Relaxed structures: CeSb

Biaxial strain was applied to CeSb in the (001) plane. Positive strain is tensile. The atoms and the rest of the lattice relaxed, so that the only stress is the imposed one.

CeSb (Fm-3m), -2% biaxial strain in the (001) plane, spin-polarized, relaxed in PBEsol (VASP):
{"group": "I4/mmm", "cell": {"a": 4.335, "c": 6.261}, "sites": [["Ce", "2a", 0, 0, 0], ["Sb", "2b", 0, 0, 0.5]]}

CeSb (Fm-3m), -1% biaxial strain in the (001) plane, spin-polarized, relaxed in PBEsol (VASP):
{"group": "I4/mmm", "cell": {"a": 4.379, "c": 6.259}, "sites": [["Ce", "2a", 0, 0, 0], ["Sb", "2b", 0, 0, 0.5]]}

CeSb (Fm-3m), +1% biaxial strain in the (001) plane, spin-polarized, relaxed in PBEsol (VASP):
{"group": "I4/mmm", "cell": {"a": 4.468, "c": 6.253}, "sites": [["Ce", "2a", 0, 0, 0], ["Sb", "2b", 0, 0, 0.5]]}

CeSb (Fm-3m), +2% biaxial strain in the (001) plane, spin-polarized, relaxed in PBEsol (VASP):
{"group": "I4/mmm", "cell": {"a": 4.512, "c": 6.25}, "sites": [["Ce", "2a", 0, 0, 0], ["Sb", "2b", 0, 0, 0.5]]}

CeSb (Fm-3m), +2% biaxial strain in the (001) plane, spin-polarized, relaxed in TPSS (VASP):
{"group": "I4/mmm", "cell": {"a": 4.576, "c": 6.324}, "sites": [["Ce", "2a", 0, 0, 0], ["Sb", "2b", 0, 0, 0.5]]}

CeSb (Fm-3m), +2% biaxial strain in the (001) plane, other dimensions held, spin-polarized, relaxed in PBEsol (VASP):
{"group": "I4/mmm", "cell": {"a": 4.512, "c": 6.256}, "sites": [["Ce", "2a", 0, 0, 0], ["Sb", "2b", 0, 0, 0.5]]}
